Relaxed structures: AlGa3P4

One point defect at a time was put into AlGa3P4: P vacancy; Al-on-P antisite; P-on-Ga antisite. The perfect cell has 32 atoms. Its lattice was held, and the atoms relaxed.

A neutral P vacancy in AlGa3P4 (P-43m), 32-atom cell, spin-polarized, relaxed in PBEsol (VASP):
{"group": "R3m", "cell": {"a": 15.402, "c": 9.432}, "sites": [["Al", "3a", 0, 0, 0.9634], ["Al", "9b", 0.0013, 0.5007, 0.002], ["Ga", "9b", 0.0782, 0.1564, 0.6779], ["Ga", "9b", 0.1642, 0.0821, 0.3306], ["Ga", "18c", 0.0841, 0.4163, 0.6669], ["P", "9b", 0.082, 0.164, 0.4232], ["P", "9b", 0.1622, 0.0811, 0.0767], ["P", "9b", 0.167, 0.3341, 0.0825], ["P", "18c", 0.0848, 0.418, 0.4177]]}

A neutral Al-on-P antisite in AlGa3P4 (P-43m), 32-atom cell, spin-polarized, relaxed in PBEsol (VASP):
{"group": "R3m", "cell": {"a": 15.402, "c": 9.432}, "sites": [["Al", "3a", 0, 0, 0.0174], ["Al", "3a", 0, 0, 0.7408], ["Al", "9b", 0.1672, 0.3344, 0.3327], ["Ga", "9b", 0.0872, 0.1744, 0.6668], ["Ga", "9b", 0.1666, 0.0833, 0.3349], ["Ga", "18c", 0.0021, 0.2508, 0.9988], ["P", "9b", 0.0838, 0.1676, 0.4155], ["P", "9b", 0.1669, 0.3338, 0.0832], ["P", "9b", 0.1689, 0.0845, 0.0838], ["P", "18c", 0.0006, 0.2531, 0.7498]]}

A neutral P-on-Ga antisite in AlGa3P4 (P-43m), 32-atom cell, relaxed in PBEsol (VASP):
{"group": "I-42m", "cell": {"a": 10.891, "c": 10.891}, "sites": [["Al", "8i", 0.2498, 0.2498, 0.5009], ["Ga", "2b", 0, 0, 0.5], ["Ga", "4c", 0, 0.5, 0], ["Ga", "16j", 0.0012, 0.2504, 0.2504], ["P", "2a", 0, 0, 0], ["P", "8i", 0.1251, 0.1251, 0.3753], ["P", "8i", 0.1268, 0.1268, 0.8728], ["P", "16j", 0.1245, 0.3749, 0.6252]]}
